Relaxed structures: GaSCl

Biaxial strain was applied to GaSCl in the (001) plane. Positive strain is tensile. Indices refer to the conventional cell of the ordered crystal (Amm2). The atoms and the rest of the lattice relaxed, so that the only stress is the imposed one.

GaSCl (Amm2), unstable to distortion according to a learned potential, relaxed in HSE06+D3 (VASP):
{"group": "Amm2", "cell": {"a": 3.585, "b": 7.114, "c": 6.611}, "sites": [["Cl", "2a", 0, 0, 0.7077], ["Ga", "2a", 0, 0, 0.0288], ["S", "2b", 0.5, 0, 0.2173]]}

GaSCl (Amm2), unstable to distortion according to a learned potential, relaxed in rev-vdW-DF2 (VASP):
{"group": "Amm2", "cell": {"a": 3.613, "b": 6.737, "c": 6.411}, "sites": [["Cl", "2a", 0, 0, 0.6952], ["Ga", "2a", 0, 0, 0.031], ["S", "2b", 0.5, 0, 0.2276]]}

GaSCl (Amm2), unstable to distortion according to a learned potential, relaxed in r2SCAN+D3(BJ) (VASP):
{"group": "Amm2", "cell": {"a": 3.591, "b": 6.726, "c": 6.41}, "sites": [["Cl", "2a", 0, 0, 0.6983], ["Ga", "2a", 0, 0, 0.031], ["S", "2b", 0.5, 0, 0.2245]]}

GaSCl (Amm2), unstable to distortion according to a learned potential, relaxed in LDA (GPAW) (doubtful: it relaxed to a cell whose proportions differ from the given one's by over 8%):
{"group": "Amm2", "cell": {"a": 3.605, "b": 6.273, "c": 6.149}, "sites": [["Cl", "2a", 0, 0, 0.6819], ["Ga", "2a", 0, 0, 0.034], ["S", "2b", 0.5, 0, 0.2379]]}

GaSCl (Amm2), unstable to distortion according to a learned potential, relaxed in r2SCAN+D4 (VASP):
{"group": "Amm2", "cell": {"a": 3.589, "b": 6.746, "c": 6.422}, "sites": [["Cl", "2a", 0, 0, 0.6988], ["Ga", "2a", 0, 0, 0.0308], ["S", "2b", 0.5, 0, 0.2243]]}

GaSCl (Amm2), unstable to distortion according to a learned potential, relaxed in SCAN+rVV10 (VASP):
{"group": "Amm2", "cell": {"a": 3.588, "b": 6.624, "c": 6.378}, "sites": [["Cl", "2a", 0, 0, 0.6967], ["Ga", "2a", 0, 0, 0.0311], ["S", "2b", 0.5, 0, 0.2259]]}

GaSCl (Amm2), -0.75% biaxial strain in the (001) plane, relaxed in HSE06+D3 (VASP):
{"group": "Amm2", "cell": {"a": 3.558, "b": 7.061, "c": 6.614}, "sites": [["Cl", "2a", 0, 0, 0.7074], ["Ga", "2a", 0, 0, 0.0282], ["S", "2b", 0.5, 0, 0.2182]]}

GaSCl (Amm2), -0.75% biaxial strain in the (001) plane, relaxed in rev-vdW-DF2 (VASP):
{"group": "Amm2", "cell": {"a": 3.586, "b": 6.687, "c": 6.422}, "sites": [["Cl", "2a", 0, 0, 0.6952], ["Ga", "2a", 0, 0, 0.0304], ["S", "2b", 0.5, 0, 0.2282]]}

GaSCl (Amm2), -0.75% biaxial strain in the (001) plane, relaxed in r2SCAN+D3(BJ) (VASP):
{"group": "Amm2", "cell": {"a": 3.564, "b": 6.676, "c": 6.42}, "sites": [["Cl", "2a", 0, 0, 0.6982], ["Ga", "2a", 0, 0, 0.0303], ["S", "2b", 0.5, 0, 0.2252]]}

GaSCl (Amm2), -0.75% biaxial strain in the (001) plane, relaxed in LDA (GPAW) (doubtful: it relaxed to a cell whose proportions differ from the given one's by over 8%):
{"group": "Amm2", "cell": {"a": 3.578, "b": 6.226, "c": 6.162}, "sites": [["Cl", "2a", 0, 0, 0.682], ["Ga", "2a", 0, 0, 0.0333], ["S", "2b", 0.5, 0, 0.2386]]}

GaSCl (Amm2), -0.75% biaxial strain in the (001) plane, relaxed in r2SCAN+D4 (VASP):
{"group": "Amm2", "cell": {"a": 3.562, "b": 6.695, "c": 6.431}, "sites": [["Cl", "2a", 0, 0, 0.6987], ["Ga", "2a", 0, 0, 0.0301], ["S", "2b", 0.5, 0, 0.225]]}

GaSCl (Amm2), -0.75% biaxial strain in the (001) plane, relaxed in SCAN+rVV10 (VASP):
{"group": "Amm2", "cell": {"a": 3.561, "b": 6.574, "c": 6.421}, "sites": [["Cl", "2a", 0, 0, 0.698], ["Ga", "2a", 0, 0, 0.0299], ["S", "2b", 0.5, 0, 0.2259]]}

GaSCl (Amm2), +0.75% biaxial strain in the (001) plane, relaxed in HSE06+D3 (VASP):
{"group": "Amm2", "cell": {"a": 3.612, "b": 7.168, "c": 6.602}, "sites": [["Cl", "2a", 0, 0, 0.7078], ["Ga", "2a", 0, 0, 0.0294], ["S", "2b", 0.5, 0, 0.2166]]}

GaSCl (Amm2), +0.75% biaxial strain in the (001) plane, relaxed in rev-vdW-DF2 (VASP):
{"group": "Amm2", "cell": {"a": 3.64, "b": 6.788, "c": 6.4}, "sites": [["Cl", "2a", 0, 0, 0.6952], ["Ga", "2a", 0, 0, 0.0317], ["S", "2b", 0.5, 0, 0.227]]}

GaSCl (Amm2), +0.75% biaxial strain in the (001) plane, relaxed in r2SCAN+D3(BJ) (VASP):
{"group": "Amm2", "cell": {"a": 3.618, "b": 6.777, "c": 6.399}, "sites": [["Cl", "2a", 0, 0, 0.6982], ["Ga", "2a", 0, 0, 0.0317], ["S", "2b", 0.5, 0, 0.2239]]}

GaSCl (Amm2), +0.75% biaxial strain in the (001) plane, relaxed in LDA (GPAW) (doubtful: it relaxed to a cell whose proportions differ from the given one's by over 8%):
{"group": "Amm2", "cell": {"a": 3.632, "b": 6.32, "c": 6.139}, "sites": [["Cl", "2a", 0, 0, 0.682], ["Ga", "2a", 0, 0, 0.0348], ["S", "2b", 0.5, 0, 0.2371]]}

GaSCl (Amm2), +0.75% biaxial strain in the (001) plane, relaxed in r2SCAN+D4 (VASP):
{"group": "Amm2", "cell": {"a": 3.616, "b": 6.797, "c": 6.41}, "sites": [["Cl", "2a", 0, 0, 0.6987], ["Ga", "2a", 0, 0, 0.0314], ["S", "2b", 0.5, 0, 0.2236]]}

GaSCl (Amm2), +0.75% biaxial strain in the (001) plane, relaxed in SCAN+rVV10 (VASP):
{"group": "Amm2", "cell": {"a": 3.615, "b": 6.674, "c": 6.377}, "sites": [["Cl", "2a", 0, 0, 0.6971], ["Ga", "2a", 0, 0, 0.0319], ["S", "2b", 0.5, 0, 0.2248]]}

GaSCl (Amm2), +1.5% biaxial strain in the (001) plane, relaxed in HSE06+D3 (VASP):
{"group": "Amm2", "cell": {"a": 3.639, "b": 7.221, "c": 6.593}, "sites": [["Cl", "2a", 0, 0, 0.7079], ["Ga", "2a", 0, 0, 0.03], ["S", "2b", 0.5, 0, 0.2159]]}

GaSCl (Amm2), +1.5% biaxial strain in the (001) plane, relaxed in rev-vdW-DF2 (VASP):
{"group": "Amm2", "cell": {"a": 3.667, "b": 6.838, "c": 6.389}, "sites": [["Cl", "2a", 0, 0, 0.6951], ["Ga", "2a", 0, 0, 0.0323], ["S", "2b", 0.5, 0, 0.2264]]}

GaSCl (Amm2), +1.5% biaxial strain in the (001) plane, relaxed in r2SCAN+D3(BJ) (VASP):
{"group": "Amm2", "cell": {"a": 3.645, "b": 6.827, "c": 6.388}, "sites": [["Cl", "2a", 0, 0, 0.6982], ["Ga", "2a", 0, 0, 0.0323], ["S", "2b", 0.5, 0, 0.2233]]}

GaSCl (Amm2), +1.5% biaxial strain in the (001) plane, relaxed in LDA (GPAW) (doubtful: it relaxed to a cell whose proportions differ from the given one's by over 8%):
{"group": "Amm2", "cell": {"a": 3.659, "b": 6.367, "c": 6.125}, "sites": [["Cl", "2a", 0, 0, 0.682], ["Ga", "2a", 0, 0, 0.0355], ["S", "2b", 0.5, 0, 0.2364]]}

GaSCl (Amm2), +1.5% biaxial strain in the (001) plane, relaxed in r2SCAN+D4 (VASP):
{"group": "Amm2", "cell": {"a": 3.643, "b": 6.847, "c": 6.397}, "sites": [["Cl", "2a", 0, 0, 0.6986], ["Ga", "2a", 0, 0, 0.0321], ["S", "2b", 0.5, 0, 0.223]]}

GaSCl (Amm2), +1.5% biaxial strain in the (001) plane, relaxed in SCAN+rVV10 (VASP):
{"group": "Amm2", "cell": {"a": 3.642, "b": 6.723, "c": 6.36}, "sites": [["Cl", "2a", 0, 0, 0.6967], ["Ga", "2a", 0, 0, 0.0326], ["S", "2b", 0.5, 0, 0.2245]]}

GaSCl (Amm2), +1.5% biaxial strain in the (001) plane, other dimensions held, relaxed in HSE06+D3 (VASP):
{"group": "Amm2", "cell": {"a": 3.639, "b": 7.221, "c": 6.61}, "sites": [["Cl", "2a", 0, 0, 0.7086], ["Ga", "2a", 0, 0, 0.0299], ["S", "2b", 0.5, 0, 0.2153]]}

GaSCl (Amm2), +1.5% biaxial strain in the (001) plane, other dimensions held, relaxed in rev-vdW-DF2 (VASP):
{"group": "Amm2", "cell": {"a": 3.667, "b": 6.838, "c": 6.411}, "sites": [["Cl", "2a", 0, 0, 0.696], ["Ga", "2a", 0, 0, 0.0322], ["S", "2b", 0.5, 0, 0.2256]]}

GaSCl (Amm2), +1.5% biaxial strain in the (001) plane, other dimensions held, relaxed in r2SCAN+D3(BJ) (VASP):
{"group": "Amm2", "cell": {"a": 3.645, "b": 6.827, "c": 6.41}, "sites": [["Cl", "2a", 0, 0, 0.6992], ["Ga", "2a", 0, 0, 0.0321], ["S", "2b", 0.5, 0, 0.2225]]}

GaSCl (Amm2), +1.5% biaxial strain in the (001) plane, other dimensions held, relaxed in LDA (GPAW) (doubtful: it relaxed to a cell whose proportions differ from the given one's by over 8%):
{"group": "Amm2", "cell": {"a": 3.659, "b": 6.367, "c": 6.152}, "sites": [["Cl", "2a", 0, 0, 0.6832], ["Ga", "2a", 0, 0, 0.0352], ["S", "2b", 0.5, 0, 0.2354]]}

GaSCl (Amm2), +1.5% biaxial strain in the (001) plane, other dimensions held, relaxed in r2SCAN+D4 (VASP):
{"group": "Amm2", "cell": {"a": 3.643, "b": 6.847, "c": 6.421}, "sites": [["Cl", "2a", 0, 0, 0.6997], ["Ga", "2a", 0, 0, 0.0319], ["S", "2b", 0.5, 0, 0.2222]]}

GaSCl (Amm2), +1.5% biaxial strain in the (001) plane, other dimensions held, relaxed in SCAN+rVV10 (VASP):
{"group": "Amm2", "cell": {"a": 3.642, "b": 6.723, "c": 6.377}, "sites": [["Cl", "2a", 0, 0, 0.6973], ["Ga", "2a", 0, 0, 0.0325], ["S", "2b", 0.5, 0, 0.224]]}
